Crystal record: BaPtBi (P63/mmc)

The starting structure is a calculated one from the Alexandria database (agm002330242).

Method
r2SCAN: meta-GGA DFT (VASP), gave the structure
PBEsol: plane-wave DFT (Quantum ESPRESSO), relaxed for itself
PET-MAD-S 1.6: machine-learned potential, relaxed for itself

Computing times, on virtual CPUs of a shared Intel Xeon server
Method | k-points | One run
r2SCAN (VASP) | 10×10×4 | not given
PBEsol (Quantum ESPRESSO) | 10×10×4 | 1.7 min on 8 CPUs
v2-sregTM (VASP) | 10×10×4 | not given
PET-MAD-S 1.6 | n/a | under 1 s on 1 CPU
One run is the wall time to compute the 6-atom cell from scratch, at fixed geometry with those k-points, plus any analysis of its bands, orbitals and charges, which differs between methods.

The density of states is a broadened average over interpolated bands, and can be 20% or more from the value at the Fermi level itself.

Structure
Hexagonal, P63/mmc (No. 194), with a = 4.709 Å, c = 9.865 Å
Ba 2a (0, 0, 0)
Pt 2c (1/3, 2/3, 1/4)
Bi 2d (2/3, 1/3, 1/4)

Properties
Property | Method and value
Formation energy (eV/atom) | r2SCAN gives −0.874, PBEsol gives −0.696, PET-MAD-S 1.6 gives −0.877
Volume per atom (Å³) | r2SCAN gives 31.58, PBEsol gives 30.57, PET-MAD-S 1.6 gives 31.67
Bulk modulus (GPa) | PET-MAD-S 1.6 gives 52
Density of states within 0.4 eV of E_F (states/eV per atom) | r2SCAN gives 0.73, PBEsol gives 0.76

It has no band gap in r2SCAN, and the states at the Fermi level are mainly Pt d and Bi p.

Stability
At 0 K, PBEsol in the program VASP finds no imaginary vibration at the zone centre.